Relaxed structures from a DFT study of interstitial Ar in ZrO2 (Pca21)

They can include metastable forms and reference structures, such as a clean host or a free molecule. Learned potentials proposed many of the starting structures, and made any amorphous part.

A periodic cell (ArO64Zr32, charge +1, atomic moments summing to 0.9 μB), relaxed in r2SCAN:
97
Lattice="10.5722 0 0 5.2861 -10.1442 0 5.2861 0 -10.1948" pbc="T T T"
Zr 10.651 -3.787 -10.191
Zr 10.643 -9.007 -10.149
Zr 13.652 -6.276 -9.753
O 12.595 -8.174 -9.693
O 14.624 -9.944 -8.964
O 12.029 -5.263 -8.984
O 11.975 -0.194 -8.962
O 19.888 -9.971 -8.936
O 17.335 -5.255 -8.917
O 9.346 -4.86 -8.938
O 6.624 -0.336 -8.935
O 14.777 -4.892 -8.787
O 8.673 -2.187 -8.467
O 16.571 -7.952 -8.439
O 8.668 -7.273 -8.428
O 6.002 -2.913 -8.373
O 13.932 -2.202 -8.385
O 11.301 -2.882 -8.339
O 11.157 -8.04 -8.214
O 14.023 -7.164 -7.949
Zr 13.022 -9.007 -7.69
Zr 18.335 -8.966 -7.692
Zr 10.386 -6.161 -7.678
Zr 7.783 -3.84 -7.686
Zr 5.135 -1.199 -7.669
Zr 10.407 -1.177 -7.671
Zr 13.067 -3.863 -7.622
Zr 15.873 -6.297 -7.484
O 14.435 -9.953 -6.412
O 9.152 -9.946 -6.416
O 11.799 -5.26 -6.399
O 9.173 -4.861 -6.38
O 6.504 -0.16 -6.398
O 11.818 -0.194 -6.427
O 6.586 -5.196 -6.342
O 14.47 -4.854 -6.335
O 17.747 -7.896 -5.961
O 9.879 -7.239 -5.943
O 7.222 -2.834 -5.885
O 4.581 -2.208 -5.864
O 12.53 -7.976 -5.792
O 12.494 -2.93 -5.817
O 9.865 -2.185 -5.843
O 15.231 -7.179 -5.648
Zr 13.404 -1.241 -5.213
Zr 16.003 -8.98 -5.145
Zr 10.735 -8.899 -5.141
Zr 8.123 -6.267 -5.131
Zr 13.372 -6.245 -5.147
Zr 5.472 -3.881 -5.108
Zr 10.706 -3.895 -5.094
Zr 8.079 -1.173 -5.112
O 9.374 -10.059 -3.936
O 11.971 -0.309 -3.93
O 6.705 -0.163 -3.861
O 14.634 -9.961 -3.846
O 6.72 -5.301 -3.834
O 11.975 -5.278 -3.836
O 9.334 -4.936 -3.782
O 14.608 -4.826 -3.825
O 8.782 -7.482 -3.559
O 6.003 -8.047 -3.39
O 6.038 -2.825 -3.378
O 11.281 -7.955 -3.27
O 13.883 -7.236 -3.272
O 11.229 -2.904 -3.276
O 3.331 -2.185 -3.304
O 8.629 -2.18 -3.274
Zr 7.83 -9.17 -2.841
Zr 13.047 -8.966 -2.599
Zr 5.023 -6.221 -2.641
Zr 13.015 -3.873 -2.576
Zr 5.144 -1.202 -2.616
Zr 10.38 -1.188 -2.566
Zr 10.412 -6.266 -2.547
Zr 7.738 -3.881 -2.501
Ar 7.299 -6.987 -1.645
O 6.151 -4.86 -1.475
O 9.123 -9.894 -1.366
O 6.525 -10.127 -1.344
O 14.418 -9.955 -1.297
O 11.708 -5.247 -1.27
O 3.698 -4.93 -1.286
O 6.502 -0.196 -1.323
O 9.077 -4.88 -1.163
O 12.504 -7.962 -0.763
O 1.895 -2.811 -0.768
O 4.541 -2.134 -0.797
O 4.676 -7.266 -0.748
O 9.825 -7.298 -0.693
O 7.21 -2.825 -0.712
O 9.877 -2.148 -0.732
Zr 10.753 -9.007 -0.054
Zr 2.781 -1.116 -0.058
Zr 13.347 -6.273 -0.012
Zr 10.734 -3.856 -0.012
Zr 8.075 -1.173 -0.031

A periodic cell (ArO64Zr32, charge +4), relaxed in HSE06:
97
Lattice="10.5722 0 0 5.2861 -10.1442 0 5.2861 0 -10.1948" pbc="T T T"
Zr 10.629 -3.882 -10.164
Zr 16.039 -3.948 -10.16
Zr 8.051 -1.246 -10.178
Zr 13.085 -6.141 -10.069
Ar 15.597 -7.122 -9.884
O 12.031 -0.179 -8.967
O 20.031 -10.039 -8.944
O 14.722 -9.924 -8.918
O 17.241 -5.312 -8.868
O 9.283 -4.949 -8.909
O 14.512 -4.829 -8.898
O 6.766 -0.17 -8.907
O 11.855 -5.203 -8.846
O 11.325 -7.901 -8.431
O 8.642 -7.359 -8.431
O 5.998 -2.907 -8.41
O 8.642 -2.204 -8.378
O 11.248 -2.838 -8.345
O 13.934 -2.158 -8.309
O 13.852 -7.162 -8.06
Zr 18.52 -9.112 -7.743
Zr 7.75 -3.883 -7.656
Zr 13.038 -8.941 -7.602
Zr 10.36 -6.28 -7.605
Zr 12.976 -3.823 -7.633
Zr 5.189 -1.242 -7.614
Zr 10.387 -1.173 -7.595
Zr 15.543 -6.064 -7.42
O 16.792 -7.894 -7.263
O 9.173 -9.963 -6.384
O 11.765 -5.243 -6.354
O 9.139 -4.847 -6.374
O 6.497 -0.156 -6.384
O 11.84 -0.193 -6.38
O 14.42 -9.915 -6.336
O 6.481 -5.183 -6.299
O 14.412 -4.788 -6.315
O 17.665 -7.855 -6.113
O 9.759 -7.286 -5.854
O 12.477 -2.862 -5.823
O 7.183 -2.829 -5.844
O 4.589 -2.142 -5.762
O 9.839 -2.14 -5.8
O 12.413 -7.946 -5.711
O 15.115 -7.146 -5.583
Zr 10.693 -8.999 -5.161
Zr 15.974 -8.976 -5.102
Zr 13.327 -6.253 -5.071
Zr 8.069 -6.097 -5.093
Zr 10.737 -3.825 -5.134
Zr 8.062 -1.191 -5.058
Zr 13.339 -1.179 -5.104
Zr 5.424 -3.84 -5.021
O 9.325 -9.952 -3.853
O 9.272 -4.77 -3.854
O 14.67 -9.963 -3.805
O 11.913 -5.273 -3.824
O 6.688 -5.22 -3.767
O 14.582 -4.891 -3.784
O 6.688 -0.107 -3.836
O 12.007 -0.144 -3.839
O 8.592 -7.21 -3.461
O 6.035 -7.944 -3.304
O 11.287 -2.894 -3.291
O 3.339 -2.242 -3.299
O 13.827 -7.284 -3.194
O 6.02 -2.893 -3.239
O 8.609 -2.168 -3.229
O 11.224 -7.95 -3.126
Zr 10.333 -6.089 -2.694
Zr 5.046 -1.254 -2.654
Zr 7.83 -8.91 -2.575
Zr 5.085 -6.284 -2.578
Zr 10.456 -1.198 -2.559
Zr 13.181 -9.044 -2.498
Zr 7.74 -3.862 -2.478
Zr 13.03 -3.926 -2.533
O 10.324 -8.174 -2.037
O 6.637 -0.497 -1.381
O 9.123 -10.126 -1.291
O 14.494 -10.043 -1.256
O 11.722 -5.337 -1.271
O 9.089 -5.166 -1.263
O 1.241 -0.168 -1.277
O 6.4 -5.281 -1.222
O 3.806 -4.934 -1.249
O 4.593 -7.333 -0.766
O 9.862 -2.321 -0.775
O 7.436 -7.925 -0.71
O 1.917 -2.93 -0.723
O 4.591 -2.196 -0.728
O 12.521 -8.17 -0.602
O 7.263 -3.039 -0.597
Zr 10.84 -9.495 -0.224
Zr 5.512 -8.988 0
Zr 13.414 -6.34 -0.008
Zr 8.197 -1.336 -0.006

A periodic cell (ArO64Zr32, charge +3, net moment 1 μB), relaxed in HSE06:
97
Lattice="10.5722 0 0 5.2861 -10.1442 0 5.2861 0 -10.1948" pbc="T T T"
Zr 10.74 -3.911 -10.163
Zr 16.139 -3.779 -10.163
Zr 10.418 -9.132 -10.075
Zr 16.027 -8.93 -10.14
Zr 18.699 -6.26 -10.132
Zr 13.256 -1.27 -10.102
Zr 8.099 -1.192 -10.101
Zr 13.596 -5.833 -10.038
O 14.592 -9.903 -8.882
O 17.326 -5.217 -8.891
O 9.393 -4.916 -8.893
O 6.635 -0.17 -8.912
O 11.937 -0.148 -8.881
O 19.796 -10.028 -8.818
O 12.039 -5.19 -8.845
O 14.711 -4.738 -8.822
O 16.561 -7.929 -8.357
O 8.642 -7.301 -8.377
O 6.041 -2.822 -8.355
O 11.282 -2.822 -8.379
O 11.224 -7.99 -8.314
O 13.902 -7.162 -8.284
O 8.649 -2.165 -8.346
O 13.88 -2.185 -8.26
Zr 13.008 -8.929 -7.583
Zr 18.276 -8.943 -7.571
Zr 10.433 -6.278 -7.61
Zr 15.684 -6.286 -7.582
Zr 7.768 -3.848 -7.632
Zr 5.111 -1.205 -7.582
Zr 10.389 -1.161 -7.603
Zr 13.001 -3.843 -7.509
O 6.481 -5.216 -6.377
O 9.144 -4.838 -6.377
O 9.133 -9.964 -6.325
O 14.396 -9.957 -6.319
O 11.74 -5.256 -6.289
O 14.407 -4.902 -6.308
O 6.487 -0.178 -6.341
O 11.761 -0.16 -6.338
O 9.795 -7.282 -5.861
O 12.454 -7.947 -5.78
O 17.697 -7.904 -5.843
O 15.126 -7.281 -5.777
O 7.191 -2.885 -5.791
O 4.552 -2.238 -5.81
O 9.842 -2.203 -5.788
O 12.439 -2.903 -5.741
Zr 8.038 -6.158 -5.276
Zr 10.706 -8.958 -5.094
Zr 15.951 -8.983 -5.055
Zr 13.368 -6.261 -5.059
Zr 5.428 -3.912 -5.056
Zr 8.071 -1.197 -5.067
Zr 13.394 -1.24 -5.139
Zr 10.685 -3.896 -5.01
O 11.891 -0.399 -3.866
O 9.319 -10.051 -3.817
O 14.599 -10.006 -3.751
O 6.714 -5.338 -3.825
O 12.039 -5.26 -3.754
O 9.339 -5.101 -3.794
O 14.657 -4.933 -3.776
O 6.67 -0.192 -3.786
O 8.468 -7.649 -3.739
O 13.938 -7.319 -3.251
O 8.63 -2.29 -3.276
O 3.343 -2.211 -3.268
O 6.049 -8.072 -3.177
O 11.173 -7.935 -3.233
O 5.995 -2.939 -3.229
O 11.227 -2.98 -3.149
Zr 7.671 -9.376 -2.669
Zr 7.743 -3.966 -2.564
Zr 12.991 -8.984 -2.518
O 8.552 -7.279 -2.502
Zr 5.118 -6.329 -2.527
Zr 13.114 -3.898 -2.52
Zr 10.31 -1.284 -2.495
Zr 5.127 -1.239 -2.503
Zr 10.588 -6.174 -2.412
O 9.069 -10.002 -1.254
O 9.31 -4.718 -1.254
O 1.11 -0.136 -1.269
O 14.279 -10.027 -1.199
O 6.627 -5.368 -1.23
O 11.897 -5.22 -1.206
O 3.934 -4.945 -1.245
O 6.426 -0.187 -1.224
O 12.472 -7.917 -0.734
O 4.639 -7.357 -0.704
O 7.231 -2.964 -0.717
O 1.969 -2.833 -0.718
O 4.578 -2.224 -0.696
O 9.851 -2.119 -0.592
O 9.89 -7.126 -0.539
Ar 7.39 -8.074 -0.342

A periodic cell (ArO64Zr32, charge +2), relaxed in HSE06:
97
Lattice="10.5722 0 0 5.2861 -10.1442 0 5.2861 0 -10.1948" pbc="T T T"
Zr 16.018 -8.951 -10.194
Zr 10.78 -3.914 -10.163
Zr 13.39 -1.229 -10.178
Zr 10.76 -8.929 -10.144
Zr 13.45 -6.301 -10.121
Zr 18.735 -6.28 -10.139
Zr 16.046 -3.877 -10.125
Zr 8.151 -1.239 -10.069
O 14.711 -9.974 -8.861
O 19.973 -10.006 -8.923
O 12.06 -5.262 -8.872
O 17.345 -5.256 -8.863
O 9.412 -4.913 -8.905
O 14.709 -4.928 -8.881
O 6.757 -0.174 -8.863
O 12.031 -0.227 -8.923
O 16.64 -7.939 -8.512
O 8.764 -7.329 -8.451
O 11.322 -2.867 -8.356
O 6.04 -2.83 -8.377
O 13.974 -2.209 -8.352
O 11.323 -7.938 -8.337
O 14.005 -7.283 -8.331
O 8.72 -2.173 -8.302
Zr 18.405 -9.026 -7.792
Zr 7.772 -3.83 -7.672
Zr 13.079 -8.956 -7.617
Zr 15.791 -6.315 -7.61
Zr 10.471 -6.244 -7.613
Zr 13.091 -3.888 -7.613
Zr 5.162 -1.163 -7.616
Zr 10.48 -1.174 -7.573
O 9.153 -9.899 -6.377
O 17.82 -7.524 -6.422
O 6.507 -5.105 -6.358
O 9.216 -4.735 -6.421
O 14.418 -9.955 -6.318
O 11.813 -5.22 -6.308
O 14.46 -4.88 -6.332
O 6.499 -0.138 -6.337
O 11.818 -0.004 -6.343
O 12.491 -7.907 -5.812
O 15.204 -7.278 -5.792
O 9.809 -7.187 -5.764
O 7.224 -2.828 -5.829
O 12.512 -2.804 -5.827
O 4.576 -2.139 -5.794
O 9.912 -2.127 -5.732
Zr 8.104 -5.964 -5.253
Zr 10.731 -8.895 -5.091
O 7.174 -7.889 -5.052
Zr 13.431 -6.239 -5.082
Zr 5.436 -3.825 -5.051
Zr 8.055 -1.164 -5.086
Zr 13.397 -1.124 -5.124
Zr 15.897 -8.999 -4.971
Zr 10.8 -3.823 -5.05
O 14.562 -9.997 -3.767
O 9.25 -9.882 -3.783
O 6.774 -5.235 -3.806
O 12.143 -5.204 -3.756
O 9.447 -4.981 -3.833
O 14.71 -4.891 -3.78
O 11.849 -0.379 -3.808
O 6.654 -0.142 -3.805
O 11.218 -7.871 -3.274
O 13.967 -7.304 -3.299
O 8.621 -2.252 -3.284
O 3.354 -2.137 -3.278
O 11.285 -2.967 -3.157
O 6.009 -2.864 -3.244
O 5.955 -8.139 -3.009
Ar 8.461 -7.161 -2.922
Zr 13.036 -8.964 -2.512
Zr 5.124 -6.294 -2.503
Zr 7.777 -3.903 -2.48
Zr 13.168 -3.818 -2.472
Zr 10.304 -1.295 -2.524
Zr 5.13 -1.175 -2.53
Zr 7.55 -9.403 -2.408
Zr 10.724 -6.097 -2.439
O 14.399 -10.007 -1.251
O 3.929 -4.931 -1.253
O 9.229 -4.909 -1.267
O 6.484 -0.175 -1.261
O 9.116 -10.044 -1.216
O 6.566 -5.323 -1.245
O 11.917 -5.196 -1.175
O 1.162 -0.35 -1.177
O 12.515 -7.911 -0.785
O 4.604 -7.282 -0.716
O 9.92 -7.246 -0.713
O 7.235 -2.914 -0.717
O 4.596 -2.254 -0.738
O 9.835 -2.256 -0.712
O 7.274 -8.067 -0.617
O 1.996 -2.899 -0.631

A periodic cell (ArO64Zr32, charge +1, net moment 1 μB), relaxed in HSE06:
97
Lattice="10.5722 0 0 5.2861 -10.1442 0 5.2861 0 -10.1948" pbc="T T T"
Zr 10.729 -8.953 -10.181
Zr 8.131 -1.196 -10.139
Ar 13.846 -8.24 -9.287
O 9.715 -0.217 -9.121
O 12.034 -5.296 -9.009
O 14.629 -5.092 -8.989
O 9.374 -4.895 -8.963
O 20.024 -9.987 -8.918
O 17.314 -5.243 -8.939
O 12.177 -0.119 -8.937
O 6.789 -0.191 -8.81
O 11.324 -2.916 -8.45
O 16.473 -7.93 -8.409
O 8.651 -7.271 -8.421
O 5.991 -2.91 -8.39
O 8.656 -2.266 -8.376
O 13.972 -2.269 -8.429
O 11.33 -7.91 -8.346
Zr 10.388 -6.221 -7.685
Zr 7.783 -3.895 -7.666
Zr 13.074 -3.94 -7.692
Zr 18.367 -8.939 -7.646
Zr 15.789 -6.206 -7.602
Zr 10.481 -1.284 -7.639
Zr 5.118 -1.221 -7.648
Zr 12.768 -8.947 -7.197
O 13.851 -7.05 -7.14
O 9.074 -9.976 -6.367
O 14.379 -9.967 -6.422
O 11.8 -5.26 -6.416
O 6.528 -5.234 -6.383
O 9.156 -4.894 -6.41
O 14.513 -4.745 -6.378
O 11.776 -0.201 -6.384
O 6.351 -0.169 -6.242
O 17.752 -7.931 -5.893
O 9.845 -7.278 -5.899
O 12.462 -2.871 -5.926
O 7.2 -2.858 -5.848
O 4.559 -2.172 -5.838
O 9.831 -2.209 -5.807
O 15.255 -7.188 -5.686
O 12.389 -8.035 -5.43
Zr 16.049 -9.047 -5.111
Zr 8.096 -6.258 -5.132
Zr 13.41 -6.216 -5.136
Zr 5.435 -3.868 -5.11
Zr 10.743 -3.893 -5.111
Zr 8.076 -1.215 -5.063
Zr 13.365 -1.236 -5.127
Zr 10.563 -8.913 -4.931
O 6.722 -5.254 -3.865
O 12.01 -5.251 -3.86
O 9.345 -4.895 -3.877
O 9.289 -10.029 -3.792
O 14.646 -9.974 -3.847
O 14.655 -4.93 -3.848
O 6.686 -0.205 -3.785
O 11.983 -0.196 -3.826
O 5.995 -7.964 -3.397
O 8.694 -7.338 -3.426
O 13.916 -7.26 -3.26
O 6.005 -2.852 -3.327
O 11.29 -2.872 -3.306
O 3.361 -2.254 -3.348
O 8.662 -2.161 -3.285
O 11.214 -8.018 -3.12
Zr 7.737 -3.827 -2.652
Zr 13.058 -8.97 -2.591
Zr 7.742 -8.944 -2.57
Zr 5.12 -6.324 -2.581
Zr 10.426 -6.241 -2.579
Zr 13.065 -3.895 -2.555
Zr 5.101 -1.197 -2.552
Zr 10.436 -1.182 -2.535
O 6.477 -5.152 -1.375
O 9.154 -4.774 -1.38
O 14.443 -9.955 -1.287
O 9.13 -9.93 -1.283
O 11.787 -5.242 -1.294
O 3.854 -4.925 -1.306
O 6.524 -0.231 -1.278
O 1.225 -0.12 -1.233
O 7.081 -7.727 -1.007
O 9.842 -7.18 -0.849
O 7.228 -2.869 -0.77
O 4.53 -2.26 -0.841
O 12.534 -7.967 -0.739
O 4.569 -7.28 -0.731
O 1.935 -2.877 -0.739
O 9.904 -2.181 -0.741
Zr 8.027 -6.037 -0.289
Zr 10.846 -8.996 -0.081
Zr 5.429 -3.861 -0.055
Zr 13.384 -6.258 -0.037
Zr 10.77 -3.878 -0.012
Zr 8.129 -1.201 -0.022

A periodic cell (ArO64Zr32), relaxed in HSE06:
97
Lattice="10.5722 0 0 5.2861 -10.1442 0 5.2861 0 -10.1948" pbc="T T T"
Zr 10.74 -8.951 -10.192
Zr 8.125 -1.214 -10.125
Ar 13.874 -8.282 -9.299
O 9.743 -0.256 -9.132
O 12.013 -5.29 -9.029
O 17.3 -5.251 -8.95
O 14.621 -5.083 -8.99
O 9.366 -4.895 -8.971
O 20.033 -9.994 -8.924
O 12.192 -0.118 -8.941
O 6.808 -0.179 -8.813
O 11.326 -2.908 -8.466
O 16.448 -7.955 -8.369
O 11.285 -7.917 -8.371
O 8.631 -7.262 -8.412
O 5.993 -2.896 -8.406
O 8.653 -2.277 -8.367
O 13.977 -2.272 -8.427
Zr 10.39 -6.215 -7.695
Zr 13.067 -3.955 -7.706
Zr 7.757 -3.911 -7.678
Zr 18.365 -8.939 -7.642
Zr 10.491 -1.284 -7.623
Zr 5.14 -1.204 -7.646
Zr 15.69 -6.268 -7.526
Zr 12.785 -8.844 -7.194
O 13.704 -6.974 -7.216
O 9.078 -9.975 -6.373
O 14.37 -9.935 -6.439
O 6.51 -5.235 -6.396
O 11.772 -5.222 -6.434
O 9.141 -4.892 -6.417
O 14.507 -4.72 -6.375
O 11.766 -0.171 -6.385
O 6.355 -0.13 -6.253
O 7.23 -7.942 -5.871
O 9.872 -7.268 -5.894
O 7.191 -2.842 -5.86
O 12.453 -2.845 -5.946
O 4.567 -2.158 -5.831
O 9.828 -2.2 -5.808
O 15.359 -7.123 -5.509
O 12.405 -8.042 -5.383
Zr 13.457 -6.261 -5.177
Zr 16.046 -8.964 -5.09
Zr 8.095 -6.249 -5.14
Zr 5.437 -3.865 -5.116
Zr 10.746 -3.894 -5.118
Zr 8.079 -1.188 -5.094
Zr 13.351 -1.224 -5.133
Zr 10.567 -8.922 -4.936
O 14.639 -9.962 -3.854
O 6.727 -5.253 -3.87
O 12.013 -5.262 -3.881
O 9.349 -4.892 -3.883
O 9.29 -10.027 -3.795
O 14.647 -4.905 -3.845
O 6.684 -0.216 -3.789
O 11.989 -0.2 -3.824
O 8.687 -7.33 -3.421
O 3.355 -2.25 -3.351
O 6.001 -8.01 -3.296
O 6.003 -2.861 -3.32
O 11.294 -2.875 -3.314
O 8.66 -2.159 -3.303
O 13.903 -7.257 -3.224
O 11.205 -8.039 -3.105
Zr 7.746 -3.827 -2.657
Zr 7.752 -8.956 -2.561
Zr 13.057 -8.978 -2.59
Zr 5.106 -6.318 -2.611
Zr 10.429 -6.25 -2.592
Zr 13.065 -3.911 -2.575
Zr 5.095 -1.205 -2.556
Zr 10.437 -1.177 -2.552
O 6.484 -5.17 -1.386
O 9.156 -4.792 -1.384
O 14.445 -9.965 -1.293
O 9.139 -9.948 -1.28
O 11.789 -5.252 -1.308
O 3.857 -4.929 -1.312
O 6.529 -0.244 -1.279
O 1.23 -0.14 -1.236
O 7.106 -7.749 -0.972
O 9.857 -7.186 -0.85
O 7.237 -2.883 -0.774
O 4.535 -2.273 -0.849
O 9.907 -2.197 -0.758
O 12.539 -7.981 -0.72
O 4.574 -7.277 -0.729
O 1.943 -2.894 -0.738
Zr 8.032 -6.051 -0.278
Zr 10.854 -9.013 -0.078
Zr 5.432 -3.876 -0.066
Zr 13.381 -6.257 -0.037
Zr 10.77 -3.898 -0.009
Zr 8.145 -1.215 -0.018

A periodic cell (ArO64Zr32, charge -1, net moment 1 μB), relaxed in HSE06:
97
Lattice="10.5722 0 0 5.2861 -10.1442 0 5.2861 0 -10.1948" pbc="T T T"
Zr 8.117 -1.204 -10.136
Ar 13.846 -8.268 -9.269
O 9.731 -0.249 -9.158
O 12.019 -5.263 -9.029
O 17.3 -5.246 -8.958
O 14.618 -5.087 -8.986
O 9.37 -4.89 -8.967
O 20.014 -9.985 -8.95
O 12.179 -0.113 -8.946
O 6.767 -0.177 -8.834
O 11.261 -7.873 -8.467
O 11.316 -2.897 -8.455
O 16.434 -7.956 -8.356
O 8.611 -7.247 -8.395
O 5.984 -2.907 -8.391
O 8.632 -2.265 -8.367
O 13.969 -2.269 -8.431
Zr 18.369 -8.94 -7.654
Zr 10.396 -6.222 -7.691
Zr 13.066 -3.95 -7.693
Zr 7.759 -3.917 -7.671
Zr 5.138 -1.196 -7.661
Zr 10.477 -1.256 -7.629
Zr 15.661 -6.274 -7.514
Zr 12.71 -8.845 -7.182
O 13.652 -6.958 -7.183
O 9.119 -9.982 -6.417
O 14.416 -9.959 -6.433
O 6.507 -5.262 -6.405
O 11.768 -5.22 -6.424
O 9.139 -4.894 -6.417
O 14.51 -4.724 -6.372
O 11.796 -0.183 -6.397
O 6.452 -0.305 -6.233
O 7.253 -7.97 -5.852
O 9.899 -7.235 -5.862
O 12.466 -2.853 -5.926
O 7.226 -2.911 -5.82
O 4.568 -2.172 -5.837
O 9.838 -2.215 -5.82
O 15.368 -7.132 -5.515
O 12.567 -8.148 -5.225
Zr 13.46 -6.28 -5.152
Zr 16.031 -8.987 -5.114
Zr 8.101 -6.256 -5.14
Zr 5.448 -3.871 -5.12
Zr 10.745 -3.897 -5.118
Zr 8.094 -1.18 -5.12
Zr 13.373 -1.213 -5.147
Zr 10.662 -8.949 -5.013
O 14.635 -9.965 -3.857
O 6.725 -5.258 -3.869
O 12.014 -5.269 -3.875
O 9.348 -4.884 -3.882
O 9.291 -10.009 -3.839
O 14.65 -4.906 -3.844
O 6.676 -0.245 -3.773
O 11.981 -0.211 -3.843
O 8.655 -7.286 -3.377
O 5.98 -8.023 -3.305
O 5.988 -2.868 -3.31
O 11.291 -2.882 -3.303
O 3.349 -2.236 -3.35
O 8.665 -2.162 -3.294
O 13.913 -7.22 -3.167
O 11.188 -8.033 -3.093
Zr 7.739 -3.82 -2.661
Zr 7.748 -8.955 -2.594
Zr 13.038 -8.963 -2.625
Zr 5.121 -6.32 -2.6
Zr 10.42 -6.253 -2.593
Zr 13.066 -3.907 -2.578
Zr 5.089 -1.184 -2.574
Zr 10.429 -1.176 -2.558
O 6.478 -5.155 -1.379
O 9.148 -4.785 -1.377
O 14.434 -9.957 -1.315
O 9.13 -9.933 -1.303
O 11.787 -5.245 -1.31
O 3.857 -4.909 -1.307
O 6.519 -0.226 -1.282
O 1.234 -0.14 -1.254
O 7.105 -7.743 -0.995
O 4.529 -2.257 -0.851
O 9.856 -7.177 -0.826
O 7.232 -2.866 -0.775
O 12.536 -7.973 -0.713
O 4.572 -7.258 -0.723
O 1.939 -2.89 -0.733
O 9.908 -2.185 -0.746
Zr 8.021 -6.051 -0.278
Zr 10.84 -8.994 -0.086
Zr 5.429 -3.855 -0.061
Zr 5.451 -8.941 -0.019
Zr 13.381 -6.248 -0.041
Zr 10.766 -3.898 -0.005
Zr 8.136 -1.195 -0.03

A periodic cell (ArO64Zr32, charge -2), relaxed in HSE06:
97
Lattice="10.5722 0 0 5.2861 -10.1442 0 5.2861 0 -10.1948" pbc="T T T"
Zr 16.051 -3.908 -10.192
Zr 8.126 -1.212 -10.157
Ar 13.885 -8.279 -9.275
O 9.741 -0.259 -9.185
O 20.025 -9.976 -8.971
O 12.069 -5.205 -9.026
O 14.643 -5.103 -8.975
O 12.181 -0.122 -8.962
O 17.318 -5.265 -8.947
O 9.391 -4.933 -8.949
O 6.762 -0.182 -8.863
O 11.383 -7.791 -8.694
O 5.99 -2.918 -8.393
O 11.314 -2.878 -8.44
O 8.634 -2.278 -8.384
O 13.975 -2.267 -8.445
O 16.445 -7.959 -8.341
O 8.661 -7.289 -8.334
Zr 18.359 -8.967 -7.656
Zr 7.791 -3.943 -7.671
Zr 13.065 -3.94 -7.686
Zr 5.143 -1.192 -7.685
Zr 10.461 -1.244 -7.633
Zr 10.441 -6.421 -7.525
Zr 15.66 -6.269 -7.509
Zr 12.643 -8.805 -7.23
O 13.629 -6.965 -7.176
O 9.112 -9.992 -6.434
O 14.416 -9.951 -6.448
O 6.502 -5.255 -6.4
O 11.779 -5.224 -6.401
O 9.132 -4.897 -6.392
O 14.507 -4.728 -6.369
O 11.792 -0.184 -6.41
O 6.465 -0.305 -6.274
O 12.457 -2.851 -5.915
O 7.264 -7.975 -5.836
O 7.224 -2.907 -5.822
O 4.566 -2.169 -5.848
O 9.829 -2.215 -5.823
O 9.881 -7.13 -5.625
O 15.369 -7.122 -5.52
Zr 13.372 -1.206 -5.152
Zr 16.017 -8.988 -5.132
Zr 10.704 -8.924 -5.057
O 12.657 -8.217 -5.141
Zr 13.447 -6.295 -5.144
Zr 8.061 -6.234 -5.097
Zr 5.441 -3.859 -5.124
Zr 10.725 -3.908 -5.121
Zr 8.087 -1.163 -5.142
O 9.278 -9.99 -3.865
O 14.629 -9.968 -3.874
O 11.997 -5.275 -3.869
O 9.32 -4.844 -3.852
O 11.961 -0.216 -3.868
O 6.695 -5.238 -3.848
O 14.632 -4.897 -3.845
O 6.658 -0.258 -3.792
O 3.336 -2.228 -3.351
O 5.96 -8.027 -3.316
O 8.602 -7.235 -3.3
O 5.975 -2.861 -3.314
O 11.283 -2.889 -3.303
O 8.649 -2.154 -3.295
O 13.906 -7.196 -3.158
O 11.182 -8.024 -3.073
Zr 13.028 -8.953 -2.664
Zr 7.747 -8.961 -2.624
Zr 5.113 -6.314 -2.599
Zr 10.397 -6.251 -2.589
Zr 13.056 -3.913 -2.578
Zr 7.726 -3.803 -2.637
Zr 5.078 -1.17 -2.588
Zr 10.419 -1.179 -2.577
O 14.425 -9.969 -1.35
O 6.459 -5.158 -1.357
O 9.132 -9.933 -1.321
O 11.783 -5.245 -1.303
O 3.847 -4.908 -1.301
O 9.128 -4.79 -1.349
O 1.244 -0.159 -1.287
O 6.518 -0.215 -1.303
O 7.124 -7.762 -1.027
O 4.532 -2.266 -0.858
O 4.564 -7.268 -0.762
O 9.876 -7.172 -0.81
O 7.226 -2.852 -0.776
O 9.911 -2.193 -0.755
O 12.557 -7.974 -0.69
O 1.939 -2.897 -0.735
Zr 7.992 -6.066 -0.262
Zr 10.855 -8.981 -0.103
Zr 5.473 -8.94 -0.065
Zr 8.139 -1.19 -0.051
Zr 13.421 -6.246 -0.017
Zr 5.411 -3.876 -0.014
